Relaxed structures: Cu2TiTe3

In Cu2TiTe3, every Ti atom was replaced by V, Zr or Sn. Each began in the structure of Cu2TiTe3, and the atoms and the lattice relaxed within its symmetry.

Cu2TiTe3 (P21/m), relaxed in rev-vdW-DF2 (VASP):
{"group": "P2_1/m", "cell": {"a": 7.533, "b": 3.828, "c": 10.342, "beta": 105.01}, "sites": [["Cu", "2e", 0.0444, 0.75, 0.4301], ["Cu", "2e", 0.4122, 0.25, 0.9161], ["Te", "2e", 0.0567, 0.25, 0.8312], ["Te", "2e", 0.2863, 0.25, 0.5155], ["Te", "2e", 0.4167, 0.25, 0.1739], ["Ti", "2e", 0.2278, 0.75, 0.7076]]}

Cu2SnTe3 (P21/m), held on the lattice of Cu2TiTe3, relaxed in rev-vdW-DF2 (VASP):
{"group": "P2_1/m", "cell": {"a": 7.53, "b": 3.826, "c": 10.342, "beta": 105.0}, "sites": [["Cu", "2e", 0.0324, 0.75, 0.4209], ["Cu", "2e", 0.437, 0.25, 0.918], ["Sn", "2e", 0.2487, 0.75, 0.699], ["Te", "2e", 0.0673, 0.25, 0.8474], ["Te", "2e", 0.2803, 0.25, 0.4705], ["Te", "2e", 0.3686, 0.25, 0.1539]]}
